Computed properties of Y2CoRh2Ge (C2/m)

This crystal was modelled from Y2Rh3Ge (R-3m) by replacing 33.3% of the Rh by Co in an ordered pattern.

How was it computed?
r2SCAN: meta-GGA DFT (our DFT code), gave the structure
HSE06: hybrid DFT (our DFT code), relaxed for itself
PBEsol: plane-wave DFT (our DFT code), relaxed for itself
PET-OMat-S: machine-learned potential, relaxed for itself

Computing times, on virtual CPUs of a shared AMD EPYC server
Method | k-points | One run
r2SCAN (our DFT code) | 8×8×8 | 79 s on 1 CPU
r2SCAN (VASP) | 8×8×8 | not given
PBEsol (our DFT code) | 8×8×8 | 54 s on 1 CPU
MS2 (GPAW) | 8×8×8 | not given
HSE06 (our DFT code) | 7×7×7 | 91 s on 4 CPUs
HSE12 (our DFT code) | 7×7×7 | 2.1 min on 4 CPUs
PET-OMat-S | n/a | under 1 s on 1 CPU
One run is the wall time to compute the 6-atom cell from scratch, at fixed geometry with those k-points, plus any analysis of its bands, orbitals and charges, which differs between methods.

The properties listed below are for a state with no moment on Co. HSE06 tends to make a metal's bands too wide and its moments too large, so a GGA is often nearer to measurement. The density of states is a broadened average over interpolated bands, and can be 20% or more from the value at the Fermi level itself.

Where are the atoms?
data_Y2CoRh2Ge
_symmetry_space_group_name_H-M 'C2/m'
_symmetry_Int_Tables_number 12
_cell_length_a 8.592
_cell_length_b 5.561
_cell_length_c 4.904
_cell_angle_alpha 90
_cell_angle_beta 119.73
_cell_angle_gamma 90
loop_
_atom_site_label
_atom_site_fract_x
_atom_site_fract_y
_atom_site_fract_z
Ge1 0 0 0
Y1 0.3672 0 0.6195
Co1 0 0 0.5
Rh1 0.25 0.25 0

What does the calculation predict?
Property | r2SCAN | HSE06 | PBEsol | PET-OMat-S
Formation energy (eV/atom) | −0.699 | −0.736 | −0.735 | −0.721
Volume per atom (Å³) | 16.95 | 16.87 | 16.56 | 17.26
Bulk modulus (GPa) | n/a | 141 | 149 | 130
Density of states within 0.4 eV of E_F (states/eV per atom) | 0.69 | 0.45 | 0.75 | n/a
Shear modulus (GPa) | n/a | 51 | 55 | 46
Debye temperature from elasticity (K) | n/a | 320 | 332 | 306

It has no band gap in r2SCAN. It has none in HSE06 or HSE12 either.

What is known of its stability?
At 0 K, r2SCAN finds no imaginary vibration at the zone centre.